Relaxed structures: ScIBr

In ScIBr, a fraction x of the Sc atoms was replaced by La. Every composition used one cell of 12 atoms with 4 of these sites, and the atoms and the lattice relaxed.

ScIBr (P21/m), relaxed in rVV10 (our DFT code):
{"group": "P2_1/m", "cell": {"a": 6.779, "b": 3.939, "c": 6.795, "beta": 90.84}, "sites": [["Br", "2e", 0.4127, 0.75, 0.7481], ["I", "2e", 0.0895, 0.75, 0.2609], ["Sc", "2e", 0.2736, 0.25, 0.9952]]}

ScIBr (P21/m), relaxed in r2SCAN+D3(BJ)-ATM (our DFT code):
{"group": "P2_1/m", "cell": {"a": 6.694, "b": 3.901, "c": 6.942, "beta": 91.41}, "sites": [["Br", "2e", 0.4103, 0.75, 0.7625], ["I", "2e", 0.0922, 0.75, 0.2591], ["Sc", "2e", 0.2641, 0.25, 0.9973]]}

ScIBr (P21/m), relaxed in SCAN+rVV10 (VASP):
{"group": "P2_1/m", "cell": {"a": 6.689, "b": 3.901, "c": 6.923, "beta": 92.01}, "sites": [["Br", "2e", 0.4074, 0.75, 0.7611], ["I", "2e", 0.0949, 0.75, 0.2604], ["Sc", "2e", 0.2647, 0.25, 0.9976]]}

ScIBr (P21/m), relaxed in HSE06+D3(BJ) (our DFT code):
{"group": "P2_1/m", "cell": {"a": 6.574, "b": 3.806, "c": 6.646, "beta": 90.52}, "sites": [["Br", "2e", 0.4143, 0.75, 0.7422], ["I", "2e", 0.0869, 0.75, 0.2616], ["Sc", "2e", 0.2772, 0.25, 0.9947]]}

ScIBr (P21/m), relaxed in vdW-DF-C09 (SIESTA):
{"group": "P2_1/m", "cell": {"a": 6.63, "b": 3.839, "c": 6.711, "beta": 90.35}, "sites": [["Br", "2e", 0.4149, 0.75, 0.7409], ["I", "2e", 0.0869, 0.75, 0.2605], ["Sc", "2e", 0.2783, 0.25, 0.9939]]}

LaSc3I4Br4 (Cm), relaxed in rVV10 (our DFT code):
{"group": "Cm", "cell": {"a": 13.761, "b": 8.077, "c": 9.718, "beta": 134.18}, "sites": [["Br", "2a", 0.0449, 0, 0.5873], ["Br", "2a", 0.0554, 0.5, 0.6109], ["Br", "4b", 0.2181, 0.2268, 0.4246], ["I", "2a", 0.4544, 0.5, 0.9112], ["I", "2a", 0.4544, 0, 0.886], ["I", "4b", 0.2781, 0.2611, 0.0788], ["La", "2a", 0.0152, 0.5, 0.2676], ["Sc", "2a", 0.011, 0, 0.2745], ["Sc", "4b", 0.236, 0.2434, 0.7278]]}

LaSc3I4Br4 (Cm), relaxed in r2SCAN+D3(BJ)-ATM (our DFT code):
{"group": "Cm", "cell": {"a": 13.793, "b": 8.014, "c": 9.739, "beta": 133.93}, "sites": [["Br", "2a", 0.438, 0, 0.2393], ["Br", "2a", 0.4495, 0.5, 0.2376], ["Br", "4b", 0.2886, 0.2737, 0.7498], ["I", "2a", 0.0475, 0.5, 0.7303], ["I", "2a", 0.0492, 0, 0.7583], ["I", "4b", 0.2186, 0.2387, 0.2668], ["La", "2a", 0.487, 0, 0.9888], ["Sc", "2a", 0.4913, 0.5, 0.0039], ["Sc", "4b", 0.2616, 0.2579, 0.0043]]}

LaSc3I4Br4 (Cm), relaxed in HSE06+D3(BJ) (our DFT code):
{"group": "Cm", "cell": {"a": 13.472, "b": 7.817, "c": 9.488, "beta": 134.5}, "sites": [["Br", "2a", 0.0286, 0, 0.5855], ["Br", "2a", 0.0604, 0.5, 0.6101], ["Br", "4b", 0.2217, 0.2287, 0.425], ["I", "2a", 0.4476, 0.5, 0.9122], ["I", "2a", 0.4616, 0, 0.8876], ["I", "4b", 0.2789, 0.2611, 0.0774], ["La", "2a", 0.0153, 0.5, 0.2627], ["Sc", "2a", 0.021, 0, 0.2951], ["Sc", "4b", 0.2322, 0.2221, 0.721]]}

LaSc3I4Br4 (Cm), relaxed in vdW-DF-C09 (SIESTA):
{"group": "Cm", "cell": {"a": 13.601, "b": 7.868, "c": 9.587, "beta": 134.66}, "sites": [["Br", "2a", 0.4493, 0, 0.2576], ["Br", "2a", 0.4575, 0.5, 0.2509], ["Br", "4b", 0.278, 0.2741, 0.7326], ["I", "2a", 0.0442, 0, 0.7514], ["I", "2a", 0.0445, 0.5, 0.7268], ["I", "4b", 0.2234, 0.2391, 0.2739], ["La", "2a", 0.4831, 0, 0.9863], ["Sc", "2a", 0.4875, 0.5, 0.0008], ["Sc", "4b", 0.2655, 0.2545, 0.0065]]}

LaScI2Br2 (Pm), relaxed in r2SCAN+D3(BJ) (our DFT code):
{"group": "Pm", "cell": {"a": 6.913, "b": 4.015, "c": 7.286, "beta": 91.89}, "sites": [["Br", "1a", 0.2485, 0, 0.6166], ["Br", "1b", 0.7193, 0.5, 0.4436], ["I", "1a", 0.7544, 0, 0.8888], ["I", "1b", 0.2724, 0.5, 0.0604], ["La", "1a", 0.9966, 0, 0.2793], ["Sc", "1b", 0.0088, 0.5, 0.7113]]}

LaScI2Br2 (Pm), relaxed in rVV10 (our DFT code):
{"group": "Pm", "cell": {"a": 6.88, "b": 4.052, "c": 7.296, "beta": 92.0}, "sites": [["Br", "1a", 0.2523, 0, 0.6139], ["Br", "1b", 0.7181, 0.5, 0.442], ["I", "1a", 0.7445, 0, 0.8873], ["I", "1b", 0.2824, 0.5, 0.0633], ["La", "1a", 0.9951, 0, 0.2735], ["Sc", "1b", 0.0077, 0.5, 0.72]]}

LaScI2Br2 (Pm), relaxed in r2SCAN+D3(BJ)-ATM (our DFT code):
{"group": "Pm", "cell": {"a": 6.949, "b": 4.022, "c": 7.293, "beta": 91.86}, "sites": [["Br", "1a", 0.2471, 0, 0.6167], ["Br", "1b", 0.721, 0.5, 0.4434], ["I", "1a", 0.7554, 0, 0.8889], ["I", "1b", 0.2711, 0.5, 0.0603], ["La", "1a", 0.9968, 0, 0.2793], ["Sc", "1b", 0.0085, 0.5, 0.7113]]}

LaScI2Br2 (Pm), relaxed in SCAN+rVV10 (VASP):
{"group": "Pm", "cell": {"a": 6.911, "b": 4.014, "c": 7.279, "beta": 91.81}, "sites": [["Br", "1a", 0.2494, 0, 0.6155], ["Br", "1b", 0.7188, 0.5, 0.444], ["I", "1a", 0.7536, 0, 0.8888], ["I", "1b", 0.2727, 0.5, 0.0603], ["La", "1a", 0.9959, 0, 0.2798], ["Sc", "1b", 0.0096, 0.5, 0.7116]]}

LaScI2Br2 (Pm), relaxed in HSE06+D3(BJ) (our DFT code):
{"group": "Pm", "cell": {"a": 6.646, "b": 3.949, "c": 7.224, "beta": 91.96}, "sites": [["Br", "1a", 0.2604, 0, 0.619], ["Br", "1b", 0.7017, 0.5, 0.4464], ["I", "1a", 0.7546, 0, 0.8883], ["I", "1b", 0.2755, 0.5, 0.058], ["La", "1a", 0.9963, 0, 0.2852], ["Sc", "1b", 0.0115, 0.5, 0.7031]]}

LaScI2Br2 (Pm), relaxed in vdW-DF-C09 (SIESTA):
{"group": "Pm", "cell": {"a": 6.818, "b": 3.942, "c": 7.126, "beta": 91.89}, "sites": [["Br", "1a", 0.2573, 0, 0.6125], ["Br", "1b", 0.7136, 0.5, 0.4442], ["I", "1a", 0.7424, 0, 0.8873], ["I", "1b", 0.2851, 0.5, 0.0617], ["La", "1a", 0.9937, 0, 0.2733], ["Sc", "1b", 0.0079, 0.5, 0.7209]]}

La3ScI4Br4 (Cm), relaxed in rVV10 (our DFT code):
{"group": "Cm", "cell": {"a": 14.1, "b": 8.396, "c": 10.057, "beta": 133.73}, "sites": [["Br", "2a", 0.0197, 0, 0.5807], ["Br", "2a", 0.0277, 0.5, 0.5598], ["Br", "4b", 0.2046, 0.2773, 0.4015], ["I", "2a", 0.473, 0.5, 0.9086], ["I", "2a", 0.4857, 0, 0.9394], ["I", "4b", 0.2909, 0.236, 0.1034], ["La", "2a", 0.0182, 0, 0.274], ["La", "4b", 0.2389, 0.2404, 0.7334], ["Sc", "2a", 0.0069, 0.5, 0.261]]}

La3ScI4Br4 (Cm), relaxed in r2SCAN+D3(BJ)-ATM (our DFT code):
{"group": "Cm", "cell": {"a": 14.424, "b": 8.417, "c": 10.069, "beta": 134.17}, "sites": [["Br", "2a", 0.023, 0, 0.5861], ["Br", "2a", 0.048, 0.5, 0.5614], ["Br", "4b", 0.1909, 0.281, 0.3974], ["I", "2a", 0.4643, 0.5, 0.9094], ["I", "2a", 0.4902, 0, 0.9332], ["I", "4b", 0.2965, 0.2386, 0.1102], ["La", "2a", 0.019, 0, 0.2808], ["La", "4b", 0.2455, 0.2232, 0.7445], ["Sc", "2a", 0.4899, 0, 0.225]]}

La3ScI4Br4 (Cm), relaxed in HSE06+D3(BJ) (our DFT code):
{"group": "Cm", "cell": {"a": 13.852, "b": 8.206, "c": 9.785, "beta": 133.58}, "sites": [["Br", "2a", 0.0172, 0, 0.5841], ["Br", "2a", 0.0375, 0.5, 0.5568], ["Br", "4b", 0.1982, 0.2821, 0.4001], ["I", "2a", 0.4709, 0.5, 0.9109], ["I", "2a", 0.4937, 0, 0.9301], ["I", "4b", 0.2922, 0.239, 0.1115], ["La", "2a", 0.0196, 0, 0.2799], ["La", "4b", 0.2452, 0.2262, 0.7461], ["Sc", "2a", 0.4897, 0, 0.2229]]}

La3ScI4Br4 (Cm), relaxed in vdW-DF-C09 (SIESTA):
{"group": "Cm", "cell": {"a": 14.072, "b": 8.16, "c": 9.896, "beta": 134.65}, "sites": [["Br", "2a", 0.0211, 0.5, 0.5584], ["Br", "2a", 0.0222, 0, 0.5797], ["Br", "4b", 0.2064, 0.2774, 0.4023], ["I", "2a", 0.4783, 0.5, 0.9063], ["I", "2a", 0.4838, 0, 0.9377], ["I", "4b", 0.2895, 0.236, 0.1052], ["La", "2a", 0.0146, 0, 0.2644], ["La", "4b", 0.24, 0.249, 0.737], ["Sc", "2a", 0.0082, 0.5, 0.2646]]}

LaIBr (P21/m), relaxed in r2SCAN+D3(BJ) (our DFT code):
{"group": "P2_1/m", "cell": {"a": 7.256, "b": 4.211, "c": 7.275, "beta": 90.54}, "sites": [["Br", "2e", 0.2706, 0.25, 0.5863], ["I", "2e", 0.2764, 0.75, 0.0865], ["La", "2e", 0.0054, 0.75, 0.7277]]}

LaIBr (P21/m), relaxed in r2SCAN+D3(BJ)-ATM (our DFT code):
{"group": "P2_1/m", "cell": {"a": 7.286, "b": 4.218, "c": 7.291, "beta": 90.58}, "sites": [["Br", "2e", 0.2692, 0.25, 0.5869], ["I", "2e", 0.275, 0.75, 0.0864], ["La", "2e", 0.0052, 0.75, 0.7275]]}

LaIBr (P21/m), relaxed in SCAN+rVV10 (VASP):
{"group": "P2_1/m", "cell": {"a": 7.242, "b": 4.206, "c": 7.276, "beta": 90.7}, "sites": [["Br", "2e", 0.2715, 0.25, 0.5881], ["I", "2e", 0.2766, 0.75, 0.0862], ["La", "2e", 0.0046, 0.75, 0.7261]]}

LaIBr (P21/m), relaxed in HSE06+D3(BJ) (our DFT code):
{"group": "P2_1/m", "cell": {"a": 7.045, "b": 4.117, "c": 7.089, "beta": 90.39}, "sites": [["Br", "2e", 0.2806, 0.25, 0.5838], ["I", "2e", 0.2859, 0.75, 0.0874], ["La", "2e", 0.0069, 0.75, 0.7294]]}

LaIBr (P21/m), relaxed in vdW-DF-C09 (SIESTA):
{"group": "P2_1/m", "cell": {"a": 7.083, "b": 4.121, "c": 7.182, "beta": 90.66}, "sites": [["Br", "2e", 0.4167, 0.75, 0.7231], ["I", "2e", 0.093, 0.75, 0.2917], ["La", "2e", 0.2616, 0.25, 0.9919]]}
